Relaxed structures: InP

One point defect at a time was put into InP: P vacancy; In vacancy; Cu interstitial. The perfect cell has 32 atoms. Its lattice was held, and the atoms relaxed.

A neutral In vacancy in InP (F-43m), 32-atom cell, spin-polarized, relaxed in r2SCAN (our DFT code):
{"group": "I-43m", "cell": {"a": 11.814}, "sites": [["In", "6b", 0, 0, 0.5], ["In", "24g", 0.001, 0.2469, 0.2469], ["P", "8c", 0.1193, 0.1193, 0.1193], ["P", "24g", 0.1251, 0.3741, 0.3741]]}

A neutral Cu interstitial in InP (F-43m), 32-atom cell, relaxed in r2SCAN (our DFT code):
{"group": "I-43m", "cell": {"a": 11.814}, "sites": [["Cu", "2a", 0, 0, 0], ["In", "8c", 0.249, 0.249, 0.751], ["In", "12d", 0, 0.25, 0.5], ["In", "12e", 0, 0, 0.2557], ["P", "8c", 0.1222, 0.1222, 0.8778], ["P", "24g", 0.124, 0.3737, 0.6263]]}

A neutral Cu interstitial in InP (F-43m), 32-atom cell, relaxed in PBE (our DFT code):
{"group": "I-43m", "cell": {"a": 11.918}, "sites": [["Cu", "2a", 0, 0, 0], ["In", "8c", 0.2491, 0.2491, 0.7509], ["In", "12d", 0, 0.25, 0.5], ["In", "12e", 0, 0, 0.2557], ["P", "8c", 0.1222, 0.1222, 0.8778], ["P", "24g", 0.1238, 0.3737, 0.6263]]}

A neutral Cu interstitial in InP (F-43m), 32-atom cell, relaxed in LDA (SIESTA):
{"group": "I-43m", "cell": {"a": 11.703}, "sites": [["Cu", "2a", 0, 0, 0], ["In", "8c", 0.2493, 0.2493, 0.7507], ["In", "12d", 0, 0.25, 0.5], ["In", "12e", 0, 0, 0.255], ["P", "8c", 0.1226, 0.1226, 0.8774], ["P", "24g", 0.1241, 0.3738, 0.6262]]}
